Relaxed structures: TiSn2SSe5

In TiSn2SSe5, one Sn atom in 6 (next to 1 S and 5 Se) was replaced by Sb or Bi. All runs used one cell of 27 atoms, in which the atoms and the lattice relaxed.

TiSn2SSe5 (Cm), relaxed in rev-vdW-DF2 (CP2K):
{"group": "Cm", "cell": {"a": 13.495, "b": 3.772, "c": 9.022, "beta": 102.7}, "sites": [["S", "2a", 0.1913, 0.5, 0.6386], ["Se", "2a", 0.0145, 0, 0.2932], ["Se", "2a", 0.1355, 0.5, 0.0136], ["Se", "2a", 0.3136, 0, 0.3583], ["Se", "2a", 0.3634, 0, 0.9849], ["Se", "2a", 0.4835, 0.5, 0.7063], ["Sn", "2a", 0.1647, 0.5, 0.3346], ["Sn", "2a", 0.331, 0, 0.6746], ["Ti", "2a", 0.0024, 0, 0.9959]]}

Sb substituting for Sn (next to 1 S and 5 Se) in TiSn2SSe5 (Cm), 1 in 6, relaxed in PBE+D3(BJ) (VASP):
27
Lattice="6.6998 -5.5127 0.2365 6.6998 5.5127 0.2365 -2.2251 0 8.5792" pbc="T T T"
Ti 6.624 -1.835 0.26
Ti 6.624 1.835 0.26
Se 8.463 -3.663 0.417
Se 8.431 0 0.394
Se 8.463 3.663 0.417
Se -0.421 0 2.579
Se 6.235 -1.86 2.798
Se 6.235 1.86 2.798
Sn 1.518 -1.836 2.924
Sn 1.518 1.836 2.924
Sb 8.229 0 3.128
Se 3.455 0 3.198
Se 10.182 -1.846 3.449
Se 10.182 1.846 3.449
S 1.177 -1.834 5.548
S 1.177 1.834 5.548
S 7.885 0 5.785
Sn 2.96 0 5.914
Sn 9.653 -1.843 6.166
Sn 9.653 1.843 6.166
Se 4.904 -1.842 6.307
Se 4.904 1.842 6.307
Se 11.621 0 6.531
Se 2.61 -3.686 8.612
Ti -2.213 0 8.571
Se 2.588 0 8.617
Se 2.61 3.686 8.612

Sb substituting for Sn (next to 1 S and 5 Se) in TiSn2SSe5 (Cm), 1 in 6, relaxed in rev-vdW-DF2 (CP2K):
27
Lattice="6.81 -5.6297 0.2497 6.81 5.6297 0.2497 -2.25 0 8.7258" pbc="T T T"
Ti 6.765 -1.871 0.274
Ti 6.765 1.871 0.274
Se 8.591 -3.742 0.424
Se 8.56 0 0.395
Se 8.591 3.742 0.424
Se -0.414 0 2.583
Se 6.329 -1.915 2.813
Se 6.329 1.915 2.813
Sn 1.537 -1.874 2.98
Sn 1.537 1.874 2.98
Sb 8.353 0 3.194
Se 3.494 0 3.269
Se 10.33 -1.886 3.541
Se 10.33 1.886 3.541
S 1.194 -1.869 5.652
S 1.194 1.869 5.652
S 8.016 0 5.921
Sn 3.012 0 6.035
Sn 9.804 -1.884 6.305
Sn 9.804 1.884 6.305
Se 4.98 -1.886 6.435
Se 4.98 1.886 6.435
Se 11.819 0 6.666
Ti -2.206 0 8.682
Se 2.713 -3.762 8.775
Se 2.692 0 8.782
Se 2.713 3.762 8.775

Bi substituting for Sn (next to 1 S and 5 Se) in TiSn2SSe5 (Cm), 1 in 6, relaxed in PBE+D3(BJ) (VASP):
27
Lattice="6.7142 -5.5418 0.2797 6.7142 5.5418 0.2797 -2.175 0 8.5872" pbc="T T T"
Ti 6.677 -1.833 0.328
Ti 6.677 1.833 0.328
Se 8.494 -3.682 0.472
Se 8.494 3.682 0.472
Se -0.365 0 2.561
Se 6.187 -1.975 2.801
Se 6.187 1.975 2.801
Sn 1.56 -1.843 2.952
Sn 1.56 1.843 2.952
Se 3.491 0 3.229
Bi 8.205 0 3.183
Se 10.243 -1.89 3.557
Se 10.243 1.89 3.557
S 1.207 -1.835 5.575
S 1.207 1.835 5.575
Sn 3.002 0 5.952
S 7.936 0 5.978
Se 4.924 -1.873 6.346
Sn 9.684 -1.85 6.258
Sn 9.684 1.85 6.258
Se 4.924 1.873 6.346
Se 11.698 0 6.599
Ti -2.144 0 8.518
Se 2.698 -3.705 8.653
Se 2.672 0 8.662
Se 2.698 3.705 8.653
Se 6.277 0 8.93

Bi substituting for Sn (next to 1 S and 5 Se) in TiSn2SSe5 (Cm), 1 in 6, relaxed in rev-vdW-DF2 (CP2K):
27
Lattice="6.8363 -5.6579 0.2806 6.8363 5.6579 0.2806 -2.2195 0 8.7315" pbc="T T T"
Ti 6.82 -1.872 0.324
Ti 6.82 1.872 0.324
Se 8.633 -3.759 0.461
Se 8.633 3.759 0.461
Se -0.366 0 2.568
Se 6.306 -2.015 2.807
Se 6.306 2.015 2.807
Sn 1.577 -1.876 3.001
Sn 1.577 1.876 3.001
Bi 8.343 0 3.235
Se 3.53 0 3.293
Se 10.391 -1.926 3.625
Se 10.391 1.926 3.625
S 1.221 -1.87 5.674
S 1.221 1.87 5.674
Sn 3.05 0 6.066
S 8.076 0 6.072
Sn 9.844 -1.894 6.373
Sn 9.844 1.894 6.373
Se 5 -1.913 6.463
Se 5 1.913 6.463
Se 11.902 0 6.711
Ti -2.153 0 8.634
Se 2.788 -3.784 8.802
Se 2.762 0 8.818
Se 2.788 3.784 8.802
Se 6.371 0 9.082
